Relaxed structures: ZnSe

In ZnSe, a fraction x of the Se atoms was replaced by Te. Every composition used one cell of 8 atoms with 4 of these sites, and the atoms and the lattice relaxed.

Zn2TeSe (P-4m2), relaxed in LDA (Quantum ESPRESSO):
{"group": "P-4m2", "cell": {"a": 4.103, "c": 5.779}, "sites": [["Se", "1a", 0, 0, 0], ["Te", "1c", 0.5, 0.5, 0.5], ["Zn", "2g", 0, 0.5, 0.2309]]}
